Al4N2SbP (Pm)

Al4N2SbP was derived from In2NP (Pmc21; itself made from InN by substitution) by replacing In by Al, then replacing 50% of the P by Sb in an ordered pattern.

Method
VASP relaxed the cell in r2SCAN, with PBE PAW potentials (N, Al, P, Sb), a 520 eV cutoff, Gaussian smearing of 0.1 eV. A copy was also relaxed with PBE (Quantum ESPRESSO) and the machine-learned potential MACE-MPA-0.

Computing times, on virtual CPUs of a shared server
Method | k-points | One run
r2SCAN (VASP) | 11×6×7 | not given
r2SCAN (GPAW) | 11×6×7 | 6.6 min on 8 CPUs
PBE (Quantum ESPRESSO) | 11×6×7 | not given
r2SCAN+D3(BJ) (GPAW) | 11×6×7 | 7.3 min on 8 CPUs
MACE-MPA-0 | n/a | under 1 s on 1 CPU
One run is the wall time to compute the 8-atom cell from scratch, at fixed geometry with those k-points, plus any analysis of its bands, orbitals and charges, which differs between methods.

The density of states is a broadened average over interpolated bands, and can be 20% or more from the value at the Fermi level itself. The formation energy's elemental references include orthorhombic P.

Properties
Formation energy (eV/atom): MACE-MPA-0 gives −0.686
Volume per atom (Å³): r2SCAN gives 16.17, PBE gives 16.50, MACE-MPA-0 gives 16.35
Bulk modulus (GPa): MACE-MPA-0 gives 109
Density of states within 0.4 eV of E_F (states/eV per atom): r2SCAN gives 0.11, PBE gives 0.12

It has no band gap in r2SCAN.

Stability
At 0 K, MACE-MPA-0 finds no imaginary vibration in a supercell of 16 atoms.

Structure
The crystal is monoclinic (Pm). Its primitive cell in POSCAR format:
Al4N2SbP
1.0
3.5279 0 0
0 6.3184 -0.05
0 -0.0464 5.8053
N Sb P Al
2 1 1 4
Direct
0 0.3615 0.3819
0 0.6474 0.8809
0.5 0.1579 0.8701
0.5 0.8237 0.3833
0 0.4003 0.0603
0.5 0.217 0.4214
0.5 0.7622 0.9755
0 0.6301 0.5466